Relaxed structures from a DFT study of Hf on Sn's site in SnO2 (P42/mnm)

They can include metastable forms and reference structures, such as a clean host or a free molecule. Learned potentials proposed many of the starting structures, and made any amorphous part.

A periodic cell (HfO48Sn23), relaxed in r2SCAN:
72
Lattice="9.5187 0 0 0 9.5187 0 0 0 9.6027" pbc="T T T"
O 3.834 0.921 1.598
O 8.592 0.924 1.596
Sn 2.387 2.386 1.595
Sn 7.139 2.381 1.603
O 0.923 3.834 1.599
O 5.684 3.837 1.6
O 3.836 5.682 1.601
O 8.597 5.684 1.598
Sn 2.381 7.138 1.603
Sn 7.134 7.133 1.595
O 0.928 8.594 1.596
O 5.688 8.598 1.598
Sn 0.002 -0.001 3.203
Sn 4.76 0 3.199
O 1.455 1.456 3.193
O 6.209 1.461 3.202
O 3.304 3.301 3.201
O 8.06 3.308 3.202
Sn 0.001 4.759 3.2
Sn 4.761 4.76 3.2
O 1.46 6.211 3.202
O 6.218 6.217 3.201
O 3.31 8.059 3.201
O 8.066 8.063 3.193
O 3.831 0.919 4.8
O 8.594 0.924 4.8
Sn 2.377 2.376 4.8
Sn 7.138 2.382 4.8
O 0.921 3.831 4.8
O 5.684 3.837 4.8
O 3.837 5.682 4.8
O 8.599 5.687 4.8
Sn 2.382 7.138 4.8
Sn 7.144 7.143 4.8
O 0.927 8.595 4.8
O 5.69 8.599 4.8
Sn 0.001 -0.001 6.398
Sn 4.76 0 6.4
O 1.455 1.455 6.407
O 6.21 1.46 6.398
O 3.303 3.302 6.399
O 8.061 3.308 6.398
Sn 0.001 4.76 6.4
Sn 4.76 4.76 6.399
O 1.46 6.21 6.398
O 6.217 6.217 6.399
O 3.311 8.058 6.398
O 8.066 8.063 6.407
O 3.833 0.921 8.001
O 8.592 0.925 8.002
Sn 2.387 2.386 8.005
Sn 7.139 2.38 7.996
O 0.923 3.834 8.001
O 5.684 3.837 7.999
O 3.836 5.683 7.999
O 8.597 5.684 8.002
Sn 2.381 7.139 7.997
Sn 7.134 7.133 8.004
O 0.928 8.594 8.004
O 5.687 8.597 8.001
Hf 0.001 0.001 9.602
Sn 4.76 0 9.601
O 1.46 1.462 9.601
O 6.217 1.457 9.601
O 3.313 3.311 9.601
O 8.065 3.3 9.601
Sn 0.001 4.759 9.601
Sn 4.76 4.761 9.601
O 1.457 6.216 9.601
O 6.208 6.209 9.601
O 3.304 8.062 9.602
O 8.061 8.056 9.6

A periodic cell (HfO48Sn23, charge +2), relaxed in r2SCAN:
72
Lattice="9.5187 0 0 0 9.5187 0 0 0 9.6027" pbc="T T T"
O 3.202 3.188 0.011
O 1.419 6.278 0.023
O 8.033 7.969 0.005
Sn 4.797 9.513 0.005
O 1.519 0.663 0.635
O 1.138 8.96 1.442
O 8.527 0.915 1.612
O 3.942 0.971 1.617
Sn 7.109 2.417 1.607
O 0.934 3.762 1.574
O 5.632 3.816 1.57
O 3.815 5.617 1.594
O 8.579 5.64 1.587
Sn 2.48 7.125 1.569
Sn 7.096 7.064 1.6
O 5.703 8.568 1.601
Sn 2.43 2.348 1.699
O 1.397 6.318 3.118
O 8.132 8.047 3.132
Sn 9.44 0.101 3.236
O 1.424 1.475 3.249
O 6.226 1.472 3.213
O 3.321 3.305 3.231
O 8.066 3.311 3.199
Sn 0.015 4.754 3.187
Sn 4.771 4.754 3.208
O 6.215 6.212 3.215
O 3.312 8.082 3.17
Sn 4.804 9.515 3.211
O 3.834 0.905 4.8
O 8.565 0.955 4.845
Sn 2.387 2.368 4.796
Sn 7.113 2.416 4.809
O 0.955 3.858 4.793
O 5.677 3.87 4.805
O 3.803 5.712 4.763
O 8.615 5.697 4.779
Sn 2.358 7.165 4.771
Sn 7.19 7.159 4.783
O 0.919 8.635 4.752
O 5.725 8.594 4.798
O 3.343 3.346 6.318
O 1.485 1.464 6.422
O 6.176 1.487 6.404
O 8.029 3.366 6.393
Sn 0.006 4.767 6.385
Sn 4.742 4.832 6.373
O 6.214 6.223 6.369
O 1.428 6.251 6.389
O 3.288 8.074 6.392
O 8.084 8.058 6.416
Sn 0.028 9.511 6.376
Sn 4.771 9.504 6.394
O 8.602 1.032 7.909
Sn 2.503 2.467 7.878
O 3.803 0.913 8.027
Sn 7.095 2.448 7.973
O 0.938 3.774 8.015
O 5.586 3.819 7.993
O 3.747 5.644 7.999
O 8.608 5.665 8.002
Sn 7.109 7.083 7.974
Sn 2.337 7.183 7.992
O 0.871 8.643 8.037
O 5.705 8.598 7.995
Hf 9.177 0.028 9.493
O 6.31 1.395 9.578
O 8.074 3.288 9.592
Sn 4.711 4.749 9.584
Sn 0.015 4.753 9.601
O 6.178 6.177 9.578
O 3.366 8.032 9.578

A periodic cell (HfO96Sn47), relaxed in r2SCAN:
144
Lattice="-9.5187 -9.5187 0 9.5187 -9.5187 0 0 -9.5187 9.6027" pbc="T T T"
O -1.453 -15.736 0
Sn -0.002 -14.278 0
O -3.305 -12.823 0
O 1.455 -12.824 0
O -6.215 -10.974 0
O -1.455 -10.974 0
O 3.306 -10.973 0
Sn -4.759 -9.521 0
Sn 0 -9.519 0
Sn 4.76 -9.517 0
O -8.056 -8.055 0
O -3.306 -8.064 0
O 1.455 -8.063 0
O 6.215 -8.064 0
O -6.207 -6.207 0
O -1.454 -6.213 0
O 3.305 -6.214 0
Sn -4.759 -4.759 0
Sn 0.002 -4.759 0
Sn 4.759 -4.759 0
O -3.312 -3.312 0
O 1.455 -3.302 0
O -1.462 -1.464 0
Hf 0 0.001 0
O -0.93 -18.11 1.607
Sn -2.381 -16.657 1.605
Sn 2.386 -16.651 1.599
O -3.835 -15.202 1.601
O 0.925 -15.203 1.6
O -5.684 -13.354 1.601
O -0.926 -13.353 1.601
O 3.835 -13.353 1.602
Sn -7.138 -11.899 1.605
Sn -2.38 -11.899 1.601
Sn 2.38 -11.899 1.599
Sn 7.133 -11.905 1.599
O -8.59 -10.447 1.606
O -3.834 -10.444 1.601
O 0.926 -10.444 1.599
O 5.685 -10.443 1.6
O -5.684 -8.594 1.6
O -0.925 -8.593 1.599
O 3.835 -8.593 1.601
Sn -2.38 -7.139 1.599
Sn 2.38 -7.138 1.601
O -3.834 -5.684 1.602
O 0.926 -5.684 1.6
O -0.925 -3.835 1.6
O -1.454 -20.492 3.197
Sn 0 -19.038 3.208
O -3.309 -17.58 3.204
O 1.454 -17.582 3.197
O -6.214 -15.733 3.202
O -1.457 -15.729 3.204
O 3.305 -15.733 3.202
Sn -4.759 -14.278 3.201
Sn -0.001 -14.277 3.201
Sn 4.76 -14.278 3.202
O -8.062 -12.827 3.204
O -3.304 -12.823 3.202
O 1.455 -12.824 3.2
O 6.214 -12.823 3.202
O -6.21 -10.976 3.204
O -1.454 -10.973 3.2
O 3.305 -10.974 3.2
Sn -4.758 -9.52 3.201
Sn 0 -9.519 3.197
Sn 4.759 -9.518 3.201
O -3.305 -8.064 3.2
O 1.455 -8.064 3.2
O -1.455 -6.214 3.2
Sn 0.001 -4.76 3.201
Sn -2.378 -21.416 4.802
O 0.926 -19.963 4.807
O -0.925 -18.112 4.807
O 3.833 -18.114 4.8
Sn -2.38 -16.657 4.803
Sn 2.378 -16.659 4.802
O -3.835 -15.203 4.802
O 0.924 -15.204 4.8
O 5.684 -15.203 4.801
O -5.684 -13.354 4.802
O -0.924 -13.352 4.803
O 3.835 -13.354 4.801
O 8.595 -13.352 4.8
Sn -7.138 -11.899 4.803
Sn -2.378 -11.897 4.801
Sn 2.381 -11.899 4.8
O -3.833 -10.442 4.803
O 0.926 -10.444 4.796
O 5.686 -10.443 4.8
O -0.925 -8.593 4.796
O 3.833 -8.595 4.803
Sn -2.38 -7.138 4.8
Sn 2.378 -7.141 4.801
O 0.924 -5.686 4.803
Sn -0.001 -23.796 6.402
O 1.455 -22.342 6.403
O -1.454 -20.492 6.403
O 3.305 -20.492 6.403
Sn -4.758 -19.038 6.402
Sn 0 -19.037 6.406
Sn 4.759 -19.036 6.402
O -3.305 -17.582 6.403
O 1.454 -17.583 6.403
O 6.21 -17.58 6.399
O -6.214 -15.733 6.4
O -1.455 -15.733 6.403
O 3.304 -15.733 6.401
O 8.062 -15.729 6.399
Sn -4.759 -14.278 6.401
Sn 0.001 -14.279 6.402
Sn 4.759 -14.278 6.401
O -3.304 -12.823 6.401
O 1.457 -12.827 6.399
O 6.214 -12.823 6.401
O -1.454 -10.974 6.406
O 3.309 -10.976 6.398
Sn 0 -9.518 6.394
O 1.454 -8.064 6.405
O 0.925 -24.721 8.002
O -0.926 -22.872 8.002
O 3.834 -22.872 8.001
Sn -2.38 -21.418 8.002
Sn 2.38 -21.417 8.003
O -3.834 -19.963 8.002
O 0.926 -19.963 8.004
O 5.685 -19.962 8.003
O -5.684 -18.113 8.003
O -0.925 -18.112 8.004
O 3.835 -18.112 8.002
O 8.59 -18.109 7.996
Sn -7.133 -16.652 8.004
Sn -2.38 -16.657 8.004
Sn 2.38 -16.657 8.002
Sn 7.138 -16.657 7.998
O -3.835 -15.203 8.001
O 0.926 -15.203 8.002
O 5.684 -15.202 8.002
O -0.925 -13.353 8.002
O 3.835 -13.354 8.002
Sn -2.386 -11.905 8.004
Sn 2.381 -11.9 7.998
O 0.93 -10.446 7.996

A periodic cell (HfO48Sn23), relaxed in HSE06:
72
Lattice="9.5187 0 0 0 9.5187 0 0 0 9.6027" pbc="T T T"
O 3.838 0.921 1.599
O 8.585 0.932 1.622
Sn 2.391 2.39 1.601
Sn 7.134 2.385 1.604
O 0.923 3.838 1.599
O 5.681 3.841 1.601
O 3.84 5.679 1.601
O 8.597 5.681 1.599
Sn 2.386 7.134 1.604
Sn 7.13 7.129 1.601
O 0.934 8.586 1.622
O 5.683 8.598 1.599
Sn 0.001 0 3.21
Sn 4.76 0.001 3.2
O 1.458 1.458 3.196
O 6.209 1.465 3.203
O 3.304 3.302 3.204
O 8.056 3.31 3.203
Sn 0.001 4.759 3.2
Sn 4.76 4.759 3.201
O 1.464 6.209 3.203
O 6.217 6.217 3.204
O 3.312 8.055 3.203
O 8.063 8.061 3.196
O 3.833 0.918 4.8
O 8.593 0.925 4.8
Sn 2.378 2.377 4.8
Sn 7.137 2.383 4.8
O 0.92 3.833 4.8
O 5.681 3.84 4.8
O 3.84 5.679 4.8
O 8.601 5.686 4.8
Sn 2.384 7.136 4.8
Sn 7.143 7.142 4.8
O 0.927 8.594 4.8
O 5.688 8.601 4.8
Sn 0.001 0.001 6.39
Sn 4.76 0 6.399
O 1.458 1.458 6.404
O 6.209 1.464 6.397
O 3.303 3.302 6.395
O 8.056 3.309 6.397
Sn 0.001 4.759 6.399
Sn 4.76 4.759 6.399
O 1.464 6.209 6.397
O 6.217 6.217 6.396
O 3.312 8.055 6.397
O 8.063 8.061 6.404
O 3.838 0.921 8.001
O 8.586 0.932 7.978
Sn 2.391 2.39 7.998
Sn 7.135 2.385 7.996
O 0.923 3.838 8.001
O 5.68 3.84 7.999
O 3.841 5.679 7.999
O 8.598 5.681 8
Sn 2.386 7.134 7.995
Sn 7.13 7.129 7.999
O 0.935 8.586 7.978
O 5.683 8.598 8.001
Hf 0.001 0.001 9.601
Sn 4.76 0 9.601
O 1.478 1.479 9.601
O 6.218 1.459 9.601
O 3.311 3.309 9.601
O 8.062 3.3 9.601
Sn 0.001 4.759 9.601
Sn 4.76 4.759 9.601
O 1.459 6.218 9.601
O 6.209 6.21 9.601
O 8.043 8.04 9.601
O 3.302 8.059 9.601

A periodic cell (HfO48Sn23, charge +1, net moment 1 μB), relaxed in HSE06:
72
Lattice="9.5187 0 0 0 9.5187 0 0 0 9.6027" pbc="T T T"
Sn 4.754 -0.001 0.001
O 1.443 1.469 0.021
O 6.236 1.451 0.019
O 8.069 3.284 0.02
Sn 0.002 4.766 0.001
O 8.051 8.076 0.021
O 3.838 0.93 1.6
O 8.575 0.945 1.616
Sn 2.396 2.4 1.599
Sn 7.039 2.48 1.599
O 0.925 3.844 1.599
O 5.634 3.886 1.603
O 3.831 5.688 1.599
O 8.59 5.682 1.6
Sn 2.39 7.129 1.608
Sn 7.12 7.124 1.599
O 0.924 8.596 1.627
O 5.676 8.595 1.599
O 1.427 1.459 3.179
O 6.228 1.456 3.177
O 3.294 3.305 3.206
O 8.065 3.291 3.177
Sn 0.004 4.764 3.2
Sn 4.737 4.783 3.215
O 1.461 6.221 3.208
O 6.214 6.227 3.206
O 3.299 8.058 3.208
O 8.061 8.092 3.179
Sn 4.756 9.516 3.2
Sn 0.076 9.444 3.265
O 3.828 0.922 4.794
O 8.609 0.911 4.776
Sn 2.372 2.382 4.802
Sn 7.147 2.373 4.791
O 0.909 3.83 4.798
O 5.69 3.83 4.783
O 3.848 5.671 4.816
O 8.597 5.691 4.794
Sn 2.403 7.117 4.813
Sn 7.137 7.148 4.802
O 0.948 8.573 4.847
O 5.69 8.611 4.798
Sn 4.758 0.007 6.4
Sn 9.5 0.02 6.386
O 1.451 1.46 6.407
O 6.225 1.457 6.396
O 3.307 3.297 6.399
O 8.063 3.294 6.396
Sn 4.788 4.732 6.398
Sn 9.513 4.762 6.4
O 1.476 6.19 6.4
O 6.222 6.214 6.399
O 3.331 8.043 6.4
O 8.06 8.069 6.407
O 0.959 8.561 7.931
O 3.831 0.927 8.007
O 8.605 0.914 8.005
Sn 2.383 2.396 8.002
Sn 7.151 2.369 8.001
O 0.913 3.837 8.006
O 5.693 3.827 8.014
O 3.853 5.666 7.986
O 8.593 5.688 8.007
Sn 2.416 7.104 7.983
Sn 7.123 7.137 8.002
O 5.683 8.607 8.007
Hf 0.105 9.414 9.511
O 3.304 3.313 9.599
Sn 4.744 4.776 9.589
O 1.446 6.244 9.598
O 6.206 6.216 9.599
O 3.277 8.073 9.598

A periodic cell (HfO48Sn23, charge +2), relaxed in HSE06:
72
Lattice="9.5187 0 0 0 9.5187 0 0 0 9.6027" pbc="T T T"
O 3.193 3.178 0.007
O 1.431 6.274 0.022
O 8.016 7.959 0.004
Sn 4.787 9.516 0.004
O 1.515 0.646 0.667
O 1.141 8.967 1.46
O 8.523 0.917 1.624
O 3.937 0.964 1.622
Sn 7.108 2.415 1.608
O 0.931 3.764 1.576
O 5.633 3.819 1.574
O 3.831 5.614 1.589
O 8.588 5.646 1.585
Sn 2.492 7.111 1.569
Sn 7.091 7.064 1.603
O 5.696 8.571 1.597
Sn 2.432 2.349 1.703
O 1.419 6.303 3.119
O 8.123 8.051 3.138
Sn 9.433 0.108 3.242
O 6.226 1.476 3.215
O 3.317 3.304 3.23
O 8.058 3.312 3.198
Sn 0.01 4.756 3.184
Sn 4.772 4.756 3.209
O 6.221 6.214 3.215
O 3.314 8.072 3.168
Sn 4.803 9.515 3.21
O 1.427 1.48 3.252
O 3.835 0.906 4.799
O 8.572 0.954 4.846
Sn 2.383 2.373 4.795
Sn 7.113 2.417 4.808
O 0.942 3.86 4.792
O 5.676 3.875 4.802
O 3.814 5.711 4.764
O 8.619 5.699 4.778
Sn 2.362 7.164 4.77
Sn 7.19 7.162 4.785
O 0.913 8.637 4.75
O 5.719 8.598 4.799
O 3.342 3.349 6.316
O 1.49 1.474 6.424
O 6.179 1.493 6.402
O 8.027 3.361 6.392
Sn 0.003 4.768 6.384
Sn 4.749 4.835 6.369
O 1.44 6.244 6.385
O 6.219 6.226 6.37
O 3.288 8.07 6.389
O 8.075 8.056 6.418
Sn 0.027 9.509 6.374
Sn 4.767 9.511 6.395
O 8.595 1.024 7.904
Sn 2.509 2.48 7.868
O 3.802 0.922 8.021
Sn 7.095 2.449 7.972
O 0.939 3.778 8.013
O 5.593 3.829 7.99
O 3.765 5.646 8
O 8.611 5.661 8.001
Sn 7.103 7.077 7.974
Sn 2.343 7.177 7.987
O 0.875 8.634 8.014
O 5.693 8.599 7.994
Hf 9.183 0.014 9.494
O 6.292 1.411 9.577
O 8.067 3.287 9.592
Sn 4.723 4.746 9.582
Sn 0.012 4.751 9.601
O 6.182 6.176 9.581
O 3.353 8.032 9.58

A periodic cell (HfO48Sn23, charge +2), relaxed in DD-RSH-CAM:
72
Lattice="9.5187 0 0 0 9.5187 0 0 0 9.6027" pbc="T T T"
Sn 4.784 0 0.001
O 3.185 3.165 0.007
O 1.439 6.272 0.02
O 8.006 7.964 0.003
O 1.49 0.634 0.702
O 1.129 8.975 1.479
O 8.516 0.908 1.618
O 3.925 0.953 1.622
Sn 7.107 2.409 1.606
O 0.928 3.766 1.575
O 5.637 3.821 1.575
O 3.848 5.617 1.583
O 8.597 5.653 1.586
Sn 2.5 7.1 1.571
Sn 7.089 7.068 1.604
O 5.689 8.574 1.595
Sn 2.43 2.347 1.707
O 1.435 6.29 3.122
O 8.11 8.058 3.14
Sn 9.43 0.111 3.244
O 6.225 1.479 3.216
O 3.315 3.303 3.23
O 8.054 3.31 3.196
Sn 0.009 4.754 3.184
Sn 4.776 4.753 3.209
O 6.226 6.213 3.212
O 3.314 8.065 3.168
Sn 4.801 9.516 3.21
O 1.427 1.486 3.257
O 3.837 0.907 4.798
O 8.574 0.959 4.846
Sn 2.382 2.376 4.797
Sn 7.111 2.42 4.808
O 0.934 3.859 4.791
O 5.678 3.879 4.802
O 3.825 5.713 4.762
O 8.619 5.699 4.777
Sn 2.364 7.163 4.769
Sn 7.187 7.165 4.783
O 0.906 8.638 4.751
O 5.711 8.598 4.797
O 3.345 3.357 6.309
O 1.49 1.482 6.423
O 6.184 1.492 6.4
O 8.031 3.352 6.394
Sn 0.002 4.77 6.383
Sn 4.753 4.836 6.367
O 1.448 6.24 6.383
O 6.223 6.227 6.37
O 3.285 8.068 6.388
O 8.068 8.056 6.414
Sn 0.024 9.512 6.372
Sn 4.765 9.513 6.392
O 8.591 1.003 7.918
Sn 2.515 2.492 7.856
O 3.81 0.928 8.015
Sn 7.097 2.439 7.972
O 0.944 3.793 8.011
O 5.603 3.832 7.987
O 3.78 5.646 8.003
O 8.612 5.662 7.999
Sn 7.1 7.082 7.973
Sn 2.347 7.171 7.984
O 0.872 8.629 8.003
O 5.683 8.6 7.994
Hf 9.198 9.514 9.497
O 6.273 1.428 9.578
O 8.066 3.285 9.59
Sn 4.742 4.745 9.581
Sn 0.011 4.751 9.599
O 6.19 6.177 9.58
O 3.338 8.043 9.582

A periodic cell (HfO48Sn23), relaxed in DD-RSH-CAM:
72
Lattice="9.5187 0 0 0 9.5187 0 0 0 9.6027" pbc="T T T"
O 3.841 0.92 1.599
O 8.59 0.929 1.621
Sn 2.391 2.39 1.597
Sn 7.136 2.383 1.606
O 0.922 3.841 1.599
O 5.679 3.841 1.601
O 3.841 5.678 1.601
O 8.599 5.677 1.599
Sn 2.384 7.136 1.606
Sn 7.13 7.129 1.597
O 0.931 8.59 1.622
O 5.679 8.599 1.599
Sn 0.001 0 3.208
Sn 4.76 0 3.2
O 1.462 1.462 3.195
O 6.211 1.466 3.204
O 3.301 3.299 3.202
O 8.054 3.308 3.204
Sn 0.001 4.76 3.2
Sn 4.76 4.76 3.201
O 1.466 6.211 3.203
O 6.22 6.219 3.202
O 3.309 8.053 3.203
O 8.059 8.057 3.195
O 3.836 0.916 4.8
O 8.599 0.92 4.8
Sn 2.378 2.377 4.8
Sn 7.138 2.382 4.8
O 0.918 3.836 4.8
O 5.679 3.841 4.8
O 3.842 5.677 4.8
O 8.603 5.683 4.8
Sn 2.383 7.137 4.8
Sn 7.143 7.142 4.8
O 0.922 8.598 4.8
O 5.685 8.602 4.8
Sn 0.001 0 6.391
Sn 4.76 0 6.399
O 1.462 1.462 6.405
O 6.211 1.466 6.396
O 3.301 3.299 6.398
O 8.054 3.307 6.396
Sn 0.001 4.76 6.399
Sn 4.76 4.76 6.398
O 1.466 6.211 6.396
O 6.22 6.219 6.398
O 3.309 8.053 6.396
O 8.059 8.057 6.405
O 3.841 0.92 8.001
O 8.59 0.929 7.978
Sn 2.391 2.39 8.002
Sn 7.136 2.383 7.993
O 0.922 3.841 8.001
O 5.679 3.841 7.998
O 3.841 5.678 7.998
O 8.599 5.677 8.001
Sn 2.384 7.136 7.993
Sn 7.13 7.129 8.002
O 0.931 8.59 7.978
O 5.679 8.599 8.001
Hf 0.001 0 9.601
Sn 4.76 0 9.601
O 1.478 1.478 9.601
O 6.225 1.459 9.601
O 3.312 3.31 9.601
O 8.062 3.294 9.601
Sn 0.001 4.759 9.601
Sn 4.76 4.76 9.601
O 1.459 6.225 9.601
O 6.209 6.209 9.601
O 8.042 8.04 9.601
O 3.296 8.06 9.601

A periodic cell (HfO48Sn23, charge +1, net moment 1 μB), relaxed in DD-RSH-CAM:
72
Lattice="9.5187 0 0 0 9.5187 0 0 0 9.6027" pbc="T T T"
Sn 4.756 0 0.001
O 1.449 1.469 0.018
O 6.232 1.461 0.021
O 8.059 3.287 0.021
Sn 0.001 4.764 0.001
O 8.051 8.07 0.017
O 3.84 0.927 1.6
O 8.569 0.95 1.628
Sn 2.393 2.397 1.599
Sn 7.023 2.497 1.6
O 0.92 3.843 1.599
O 5.624 3.897 1.603
O 3.831 5.689 1.599
O 8.593 5.68 1.6
Sn 2.391 7.128 1.609
Sn 7.123 7.127 1.599
O 0.923 8.597 1.633
O 5.677 8.6 1.599
O 1.432 1.455 3.183
O 6.224 1.466 3.175
O 3.29 3.303 3.204
O 8.054 3.296 3.175
Sn 0.003 4.762 3.2
Sn 4.733 4.787 3.216
O 1.464 6.222 3.209
O 6.217 6.23 3.204
O 3.298 8.055 3.209
O 8.065 8.088 3.183
Sn 4.757 9.517 3.2
Sn 0.085 9.435 3.274
O 3.832 0.919 4.795
O 8.614 0.905 4.775
Sn 2.374 2.382 4.802
Sn 7.147 2.373 4.789
O 0.908 3.831 4.797
O 5.687 3.833 4.783
O 3.85 5.669 4.816
O 8.6 5.688 4.795
Sn 2.406 7.114 4.815
Sn 7.138 7.146 4.802
O 5.689 8.612 4.797
O 0.949 8.571 4.852
Sn 4.76 0.006 6.4
Sn 9.5 0.02 6.384
O 1.454 1.461 6.405
O 6.228 1.46 6.395
O 3.305 3.295 6.399
O 8.06 3.291 6.395
Sn 4.788 4.732 6.397
Sn 9.514 4.759 6.4
O 1.48 6.19 6.4
O 6.224 6.215 6.399
O 3.331 8.04 6.4
O 8.059 8.066 6.405
O 0.96 8.56 7.925
O 3.835 0.923 8.006
O 8.608 0.911 7.999
Sn 2.385 2.396 8.002
Sn 7.15 2.37 8.002
O 0.913 3.839 8.007
O 5.689 3.831 8.014
O 3.855 5.664 7.986
O 8.596 5.684 8.006
Sn 2.419 7.101 7.982
Sn 7.124 7.135 8.002
O 5.681 8.607 8.007
Hf 0.112 9.408 9.504
O 3.3 3.312 9.6
Sn 4.739 4.781 9.588
O 1.45 6.245 9.597
O 6.208 6.22 9.6
O 3.275 8.07 9.597
